Relaxed structures: MgInAlO4

In MgInAlO4, one Al atom in 4 was replaced by Co, Zn or Ge. All runs used one cell of 28 atoms, in which the atoms and the lattice relaxed.

Co substituting for Al in MgInAlO4 (Imma), 1 in 4, relaxed in PBEsol (Quantum ESPRESSO):
{"group": "P2/m", "cell": {"a": 5.91, "b": 6.122, "c": 8.601, "beta": 90.16}, "sites": [["Al", "1c", 0, 0, 0.5], ["Al", "1e", 0.5, 0.5, 0], ["Al", "1g", 0.5, 0, 0.5], ["Co", "1b", 0, 0.5, 0], ["In", "4o", 0.2483, 0.2506, 0.2494], ["Mg", "2m", 0.2484, 0, 0.87], ["Mg", "2n", 0.2523, 0.5, 0.6287], ["O", "2m", 0.0025, 0, 0.2777], ["O", "2m", 0.4961, 0, 0.2758], ["O", "2n", 0.0016, 0.5, 0.2238], ["O", "2n", 0.4962, 0.5, 0.2229], ["O", "4o", 0.2503, 0.2171, 0.5005], ["O", "4o", 0.2504, 0.2841, 0.9987]]}

Zn substituting for Al in MgInAlO4 (Imma), 1 in 4, spin-polarized, relaxed in PBEsol (Quantum ESPRESSO):
{"group": "P2/m", "cell": {"a": 5.966, "b": 6.164, "c": 8.609, "beta": 90.39}, "sites": [["Al", "1c", 0, 0, 0.5], ["Al", "1e", 0.5, 0.5, 0], ["Al", "1g", 0.5, 0, 0.5], ["In", "4o", 0.2504, 0.25, 0.2501], ["Mg", "2m", 0.2555, 0, 0.8681], ["Mg", "2n", 0.2518, 0.5, 0.6247], ["O", "2m", 0.0037, 0, 0.2761], ["O", "2m", 0.4946, 0, 0.2793], ["O", "2n", 0.0082, 0.5, 0.2386], ["O", "2n", 0.4967, 0.5, 0.2253], ["O", "4o", 0.2507, 0.2145, 0.501], ["O", "4o", 0.268, 0.2746, 0.9999], ["Zn", "1b", 0, 0.5, 0]]}

Ge substituting for Al in MgInAlO4 (Imma), 1 in 4, relaxed in PBEsol (Quantum ESPRESSO):
{"group": "P2/m", "cell": {"a": 5.978, "b": 6.173, "c": 8.663, "beta": 90.08}, "sites": [["Al", "1a", 0, 0, 0], ["Al", "1f", 0, 0.5, 0.5], ["Al", "1h", 0.5, 0.5, 0.5], ["Ge", "1d", 0.5, 0, 0], ["In", "4o", 0.2461, 0.251, 0.2528], ["Mg", "2m", 0.2474, 0, 0.6251], ["Mg", "2n", 0.2477, 0.5, 0.8676], ["O", "2m", 0.0019, 0, 0.2228], ["O", "2m", 0.4929, 0, 0.2325], ["O", "2n", 0.0023, 0.5, 0.2797], ["O", "2n", 0.4944, 0.5, 0.2764], ["O", "4o", 0.2414, 0.2203, 0.0005], ["O", "4o", 0.2493, 0.2849, 0.5012]]}
